Relaxed structures: TiVSi

Hydrostatic pressure was applied to TiVSi. The atoms and the lattice relaxed at each pressure.

TiVSi (R3m), unstable to distortion according to a learned potential, relaxed in r2SCAN (VASP):
{"group": "R3m", "cell": {"a": 6.924, "c": 13.535}, "sites": [["Si", "3a", 0, 0, 0.9198], ["Si", "9b", 0.1672, 0.3343, 0.6862], ["Ti", "3a", 0, 0, 0.1252], ["Ti", "9b", 0.019, 0.5095, 0.1357], ["V", "3a", 0, 0, 0.6062], ["V", "9b", 0.2137, 0.4275, 0.9611]]}

TiVSi (R3m), at 3 GPa, relaxed in PBEsol (GPAW):
{"group": "R3m", "cell": {"a": 6.83, "c": 13.344}, "sites": [["Si", "3a", 0, 0, 0.9179], ["Si", "9b", 0.0007, 0.5003, 0.3544], ["Ti", "3a", 0, 0, 0.1257], ["Ti", "9b", 0.021, 0.5105, 0.1364], ["V", "3a", 0, 0, 0.6041], ["V", "9b", 0.2134, 0.4268, 0.96]]}

TiVSi (R3m), at 3 GPa, relaxed in r2SCAN (VASP):
{"group": "R3m", "cell": {"a": 6.872, "c": 13.447}, "sites": [["Si", "3a", 0, 0, 0.9195], ["Si", "9b", 0.167, 0.334, 0.6866], ["Ti", "3a", 0, 0, 0.1253], ["Ti", "9b", 0.0195, 0.5098, 0.136], ["V", "3a", 0, 0, 0.6059], ["V", "9b", 0.2135, 0.427, 0.9605]]}

TiVSi (R3m), at 6 GPa, relaxed in PBEsol (GPAW):
{"group": "R3m", "cell": {"a": 6.786, "c": 13.26}, "sites": [["Si", "3a", 0, 0, 0.9177], ["Si", "9b", 0.001, 0.5005, 0.3548], ["Ti", "3a", 0, 0, 0.1258], ["Ti", "9b", 0.0215, 0.5107, 0.1366], ["V", "3a", 0, 0, 0.6038], ["V", "9b", 0.2132, 0.4264, 0.9595]]}

TiVSi (R3m), at 6 GPa, relaxed in r2SCAN (VASP):
{"group": "R3m", "cell": {"a": 6.826, "c": 13.363}, "sites": [["Si", "3a", 0, 0, 0.9193], ["Si", "9b", 0.1669, 0.3338, 0.687], ["Ti", "3a", 0, 0, 0.1254], ["Ti", "9b", 0.02, 0.51, 0.1362], ["V", "3a", 0, 0, 0.6057], ["V", "9b", 0.2133, 0.4265, 0.9601]]}

TiVSi (R3m), at 12 GPa, relaxed in PBEsol (GPAW):
{"group": "R3m", "cell": {"a": 6.707, "c": 13.107}, "sites": [["Si", "3a", 0, 0, 0.9172], ["Si", "9b", 0.0016, 0.5008, 0.3554], ["Ti", "3a", 0, 0, 0.126], ["Ti", "9b", 0.0223, 0.5112, 0.1369], ["V", "3a", 0, 0, 0.6033], ["V", "9b", 0.2129, 0.4257, 0.9588]]}

TiVSi (R3m), at 12 GPa, relaxed in r2SCAN (VASP):
{"group": "R3m", "cell": {"a": 6.744, "c": 13.211}, "sites": [["Si", "3a", 0, 0, 0.9188], ["Si", "9b", 0, 0.5, 0.3543], ["Ti", "3a", 0, 0, 0.1256], ["Ti", "9b", 0.0208, 0.5104, 0.1365], ["V", "3a", 0, 0, 0.6052], ["V", "9b", 0.213, 0.4259, 0.9593]]}
